Computed properties of Fe4CoMn2Ni (R3m)

Fe4CoMn2Ni was built from Fe4CoPt2Ni (R3m; itself made from CoFe by substitution) by replacing Pt by Mn.

VASP relaxed the cell in LDA, with PBE PAW potentials (Mn_pv, Fe, Co, Ni), a 500 eV cutoff, Gaussian smearing of 0.1 eV. A copy was also relaxed with the machine-learned potential MACE-MPA-0.

Computing times, on virtual CPUs of a shared server
Method | k-points | One run
LDA (VASP) | 11×11×11 | 3.9 min on 12 CPUs
MACE-MPA-0 | n/a | under 1 s on 1 CPU
One run is the wall time to compute the 8-atom cell from scratch, at fixed geometry with those k-points, plus any analysis of its bands, orbitals and charges, which differs between methods.

The density of states is a broadened average over interpolated bands, and can be 20% or more from the value at the Fermi level itself. The formation energy's elemental references include antiferromagnetic fcc Mn. Bulk Fe4CoMn2Ni was computed with parallel spins. At its relaxed geometry under LDA, one antiparallel start ends about 30 meV per magnetic atom higher, and no other order was tried.

Property | Method and value
Formation energy (eV/atom) | LDA gives 0.119, MACE-MPA-0 gives 0.057
Spin moment per atom (μB) | LDA gives 1.35
Volume per atom (Å³) | LDA gives 10.29, MACE-MPA-0 gives 11.35
Bulk modulus (GPa) | MACE-MPA-0 gives 140
Density of states at E_F (states/eV per atom) | LDA gives 1.63

It has no band gap in LDA, and the states at the Fermi level are mainly Fe d and Mn d.

At 0 K, MACE-MPA-0 finds no imaginary vibration in a supercell of 64 atoms. In LDA it is unstable against its elements.

data_Fe4CoMn2Ni
_symmetry_space_group_name_H-M 'R3m'
_symmetry_Int_Tables_number 160
_cell_length_a 3.871
_cell_length_b 3.871
_cell_length_c 19.027
_cell_angle_alpha 90
_cell_angle_beta 90
_cell_angle_gamma 120
loop_
_atom_site_label
_atom_site_fract_x
_atom_site_fract_y
_atom_site_fract_z
Fe1 0 0 0.9956
Fe2 0 0 0.2487
Fe3 0 0 0.5024
Fe4 0 0 0.7521
Co1 0 0 0.1218
Ni1 0 0 0.3762
Mn1 0 0 0.6275
Mn2 0 0 0.8758